Relaxed structures: ZrTi4N5

In ZrTi4N5, one Ti atom in 16 was replaced by V or Mo. All runs used one cell of 40 atoms, in which the atoms and the lattice relaxed.

V substituting for Ti in ZrTi4N5 (I4/m), 1 in 16, relaxed in PBEsol:
40
Lattice="6.7654 -4.2855 0 0 4.2855 -6.7694 0 4.2855 6.7694" pbc="T T T"
N 4.078 2.143 -5.474
N 6.066 -0.001 -4.681
N 1.299 2.143 -4.088
Ti 1.325 4.267 -4.057
Zr 3.389 2.143 -3.389
Ti 5.438 -0.017 -2.722
N 5.461 2.143 -2.685
Ti 0.658 2.143 -2.083
N 0.694 4.283 -2.086
Ti 0.664 6.428 -2.08
Ti 2.715 0 -1.324
N 2.685 2.143 -1.298
Ti 2.715 4.285 -1.324
Ti 4.715 -2.143 -0.653
N 4.685 0.002 -0.699
Ti 4.717 2.143 -0.654
N 4.685 4.284 -0.699
Zr 6.763 0.01 0.007
N 0.003 2.143 -0.005
Zr 6.763 4.275 0.007
N 0 6.428 0.004
N 2.082 -0.001 0.701
Ti 2.032 2.143 0.674
N 2.082 4.287 0.701
Ti 2.041 6.428 0.67
Ti 4.051 0.015 1.323
N 4.091 2.143 1.298
Ti 4.051 4.271 1.323
Ti 6.1 -2.143 2.059
N 6.066 0.001 2.088
V 6.116 2.143 2.087
N 1.305 2.143 2.689
Ti 1.325 4.304 2.713
N 3.383 0.001 3.383
Zr 3.399 2.143 3.376
N 3.383 4.284 3.383
Ti 5.438 0.017 4.047
N 5.466 2.143 4.087
N 0.694 4.288 4.683
N 2.685 2.143 5.468

Mo substituting for Ti in ZrTi4N5 (I4/m), 1 in 16, relaxed in PBEsol:
40
Lattice="6.781 -4.2929 0.0017 -0.0017 4.2929 -6.7846 0.0017 4.2929 6.7846" pbc="T T T"
N 4.081 2.146 -5.482
N 6.077 0.046 -4.688
N 1.354 2.146 -4.083
Ti 1.337 4.272 -4.06
Zr 3.419 2.146 -3.393
Ti 5.446 -0.02 -2.716
N 5.476 2.146 -2.683
Ti 0.657 2.146 -2.099
N 0.694 4.289 -2.092
Ti 0.659 6.439 -2.106
Ti 2.721 0.001 -1.326
N 2.688 2.146 -1.302
Ti 2.721 4.292 -1.326
N 4.699 0.004 -0.699
Ti 4.723 2.146 -0.654
N 4.699 4.289 -0.699
Ti 4.724 -2.146 -0.628
N 0.006 2.146 -0.008
Zr 0.002 4.303 0.002
N 0.017 6.439 -0.04
Zr 0.002 8.576 0.002
N 2.083 -0.004 0.704
Ti 2.02 2.146 0.683
N 2.083 4.297 0.704
Ti 2.052 6.439 0.667
Ti 4.047 0.011 1.314
N 4.054 2.146 1.284
Ti 4.047 4.282 1.314
Ti 6.116 -2.146 2.065
N 6.079 -0.046 2.097
Mo 6.116 2.146 2.082
N 1.318 2.146 2.696
Ti 1.338 4.313 2.724
N 3.393 0.003 3.39
Zr 3.414 2.146 3.389
N 3.393 4.29 3.39
Ti 5.448 0.02 4.068
N 5.464 2.146 4.155
N 0.696 4.297 4.693
N 2.694 2.146 5.48
